Relaxed structures: Ag2AlAsS4

In Ag2AlAsS4, a fraction x of the Ag atoms was replaced by Au. Every composition used one cell of 8 atoms with 2 of these sites, and the atoms and the lattice relaxed.

Ag2AlAsS4 (P1), relaxed in HISS:
8
Lattice="-0.0865 -5.0643 0.0742 -6.3432 -0.1317 0.0983 -2.1159 -2.5491 -5.4546" pbc="T T T"
Ag -8.434 -7.726 -5.26
S -6.683 -4.111 -4.189
S -3.814 -6.166 -3.978
Ag -5.649 -2.346 -2.763
As -2.691 -4.762 -2.572
S -1.613 -1.327 -1.4
S -4.27 -3.961 -1.166
Al -3.052 -2.437 0.019

AgAuAlAsS4 (P1), relaxed in r2SCAN:
8
Lattice="-0.0728 -5.0699 0.0304 -6.077 -0.1152 0.2052 -1.9172 -2.5988 -5.7228" pbc="T T T"
Au -1.879 -2.483 -4.906
S -6.271 -4.19 -4.563
S -3.681 -6.175 -4.204
As -2.428 -4.765 -2.77
Ag -5.532 -2.431 -2.837
S -1.349 -1.323 -1.498
S -4.041 -4.014 -1.358
Al -2.869 -2.424 -0.221

AgAuAlAsS4 (P1), relaxed in HISS (doubtful: it relaxed to a cell whose proportions differ from the given one's by over 8%):
8
Lattice="-0.2138 -5.1299 0.0653 -6.3112 -0.284 0.2089 -2.0584 -2.6434 -5.5885" pbc="T T T"
Au -2.044 -2.524 -4.825
S -6.621 -4.318 -4.428
S -3.986 -6.292 -4.054
Ag -5.707 -2.605 -2.8
As -2.687 -4.949 -2.673
S -1.539 -1.437 -1.461
S -4.217 -4.118 -1.269
Al -3.062 -2.5 -0.177

AgAuAlAsS4 (P1), relaxed in HSE06 (doubtful: it relaxed to a cell whose proportions differ from the given one's by over 8%):
8
Lattice="-0.2442 -5.1935 0.0661 -6.334 -0.3198 0.1743 -2.1154 -2.6868 -5.6044" pbc="T T T"
Au -2.116 -2.566 -4.83
S -6.704 -4.386 -4.455
S -4.091 -6.388 -4.073
Ag -5.731 -2.697 -2.846
As -2.738 -5.037 -2.705
S -1.546 -1.466 -1.473
S -4.26 -4.169 -1.278
Al -3.086 -2.539 -0.203

Au2AlAsS4 (P1), relaxed in r2SCAN (doubtful: it relaxed to a cell whose proportions differ from the given one's by over 8%):
8
Lattice="-0.2868 -5.1793 0.2493 -6.5434 -0.3499 0.5069 -1.9271 -2.5075 -5.6583" pbc="T T T"
Au -1.921 -2.404 -4.696
S -3.916 -6.121 -3.926
S -6.755 -4.274 -3.932
Au -5.174 -2.587 -3.707
As -2.784 -4.95 -2.097
S -1.854 -1.584 -1.199
S -4.519 -4.154 -0.952
Al -3.419 -2.5 0.137
